Orthorhombic GaNbO4 from first principles

This crystal was built from GaVO4 (Pmc21; itself made from MnO2 by substitution) by replacing V by Nb.

The geometry is from PBE (VASP, 520 eV cutoff) under symmetry constraints. Values from the machine-learned potential MACE-MPA-0 follow a separate relaxation.

Computing times, on virtual CPUs of a shared server
Method | k-points | One run
PBE (VASP) | 9×5×3 | 4.2 min on 1 CPU
MACE-MPA-0 | n/a | under 1 s on 1 CPU
One run is the wall time to compute the 12-atom cell from scratch, at fixed geometry with those k-points, plus any analysis of its bands, orbitals and charges, which differs between methods.

The crystal is orthorhombic, Pmc21 (No. 26), with a = 3.031 Å, b = 5.026 Å, c = 10.003 Å. Its sites are O 2b (1/2, 0.625, 0.2660), 2a (0, 0.127, 0.2286), 2b (1/2, 0.090, 0.9712), 2a (0, 0.499, 0.0483); Nb 2b (1/2, 0.336, 0.1345); Ga 2a (0, 0.170, 0.8514). Nb has 6 O at 1.93 to 2.07 Å; Ga has 5 O at 1.93 to 2.02 Å.

At 0 K, MACE-MPA-0 finds it unstable, with imaginary vibration at the zone centre (down to 47i cm⁻¹).

Property | Method and value
Band gap (eV) | PBE gives 2.59
Formation energy (eV/atom) | PBE gives −2.254
Volume per atom (Å³) | PBE gives 12.70, MACE-MPA-0 gives 12.83
Harmonic-mean electron mass (m_e) | PBE gives 0.917
Harmonic-mean hole mass (m_e) | PBE gives 2.42

In PBE the gap is direct; the valence edge is mainly O p.